Relaxed structures: MgRuFeP2

In MgRuFeP2, one Ru atom in 5 was replaced by Co, Ni or Pt. All runs used one cell of 25 atoms, in which the atoms and the lattice relaxed.

MgRuFeP2 (I-4m2), relaxed in r2SCAN:
{"group": "I-4m2", "cell": {"a": 3.913, "c": 9.027}, "sites": [["Fe", "2d", 0, 0.5, 0.75], ["Mg", "2a", 0, 0, 0], ["P", "4e", 0, 0, 0.3746], ["Ru", "2c", 0, 0.5, 0.25]]}

MgRuFeP2 (I-4m2), relaxed in PBEsol:
{"group": "I-4m2", "cell": {"a": 3.909, "c": 8.97}, "sites": [["Fe", "2d", 0, 0.5, 0.75], ["Mg", "2a", 0, 0, 0], ["P", "4e", 0, 0, 0.3748], ["Ru", "2c", 0, 0.5, 0.25]]}

Co substituting for Ru in MgRuFeP2 (I-4m2), 1 in 5, relaxed in r2SCAN:
{"group": "I-4", "cell": {"a": 8.674, "c": 9.023}, "sites": [["Co", "2d", 0, 0.5, 0.75], ["Fe", "2c", 0, 0.5, 0.25], ["Fe", "8g", 0.099, 0.2039, 0.7495], ["Mg", "2b", 0, 0, 0.5], ["Mg", "8g", 0.0997, 0.6986, 0.9978], ["P", "4e", 0, 0, 0.1251], ["P", "8g", 0.0969, 0.6936, 0.6261], ["P", "8g", 0.1002, 0.6995, 0.3757], ["Ru", "8g", 0.1012, 0.1989, 0.2512]]}

Co substituting for Ru in MgRuFeP2 (I-4m2), 1 in 5, relaxed in PBEsol:
{"group": "I-4", "cell": {"a": 8.664, "c": 8.972}, "sites": [["Co", "2d", 0, 0.5, 0.75], ["Fe", "2c", 0, 0.5, 0.25], ["Fe", "8g", 0.0991, 0.2035, 0.7496], ["Mg", "2b", 0, 0, 0.5], ["Mg", "8g", 0.0998, 0.6989, 0.9981], ["P", "4e", 0, 0, 0.125], ["P", "8g", 0.0969, 0.6935, 0.6261], ["P", "8g", 0.1003, 0.6996, 0.376], ["Ru", "8g", 0.1012, 0.199, 0.2514]]}

Ni substituting for Ru in MgRuFeP2 (I-4m2), 1 in 5, relaxed in r2SCAN:
{"group": "I-4", "cell": {"a": 8.676, "c": 9.048}, "sites": [["Fe", "2c", 0, 0.5, 0.25], ["Fe", "8g", 0.0987, 0.2054, 0.7499], ["Mg", "2b", 0, 0, 0.5], ["Mg", "8g", 0.1, 0.6994, 0.9993], ["Ni", "2d", 0, 0.5, 0.75], ["P", "4e", 0, 0, 0.1245], ["P", "8g", 0.0984, 0.6974, 0.6234], ["P", "8g", 0.1003, 0.6993, 0.3754], ["Ru", "8g", 0.1005, 0.1986, 0.2505]]}

Ni substituting for Ru in MgRuFeP2 (I-4m2), 1 in 5, relaxed in PBEsol:
{"group": "I-4", "cell": {"a": 8.67, "c": 8.99}, "sites": [["Fe", "2c", 0, 0.5, 0.25], ["Fe", "8g", 0.0989, 0.2043, 0.7499], ["Mg", "2b", 0, 0, 0.5], ["Mg", "8g", 0.1, 0.6995, 0.9991], ["Ni", "2d", 0, 0.5, 0.75], ["P", "4e", 0, 0, 0.1245], ["P", "8g", 0.0983, 0.6968, 0.624], ["P", "8g", 0.1003, 0.6995, 0.3756], ["Ru", "8g", 0.1008, 0.1988, 0.2509]]}

Pt substituting for Ru in MgRuFeP2 (I-4m2), 1 in 5, relaxed in r2SCAN:
{"group": "I-4", "cell": {"a": 8.753, "c": 9.065}, "sites": [["Fe", "2c", 0, 0.5, 0.25], ["Fe", "8g", 0.0996, 0.2034, 0.7504], ["Mg", "2b", 0, 0, 0.5], ["Mg", "8g", 0.1001, 0.7015, 0.0007], ["P", "4e", 0, 0, 0.1241], ["P", "8g", 0.1009, 0.6996, 0.3741], ["P", "8g", 0.1031, 0.7079, 0.6207], ["Pt", "2d", 0, 0.5, 0.75], ["Ru", "8g", 0.0979, 0.1996, 0.2488]]}

Pt substituting for Ru in MgRuFeP2 (I-4m2), 1 in 5, relaxed in PBEsol:
{"group": "I-4", "cell": {"a": 8.739, "c": 9.021}, "sites": [["Fe", "2c", 0, 0.5, 0.25], ["Fe", "8g", 0.0996, 0.2033, 0.7504], ["Mg", "2b", 0, 0, 0.5], ["Mg", "8g", 0.1001, 0.7015, 0.0009], ["P", "4e", 0, 0, 0.1241], ["P", "8g", 0.1009, 0.6996, 0.3741], ["P", "8g", 0.103, 0.7076, 0.6208], ["Pt", "2d", 0, 0.5, 0.75], ["Ru", "8g", 0.0979, 0.1996, 0.2489]]}
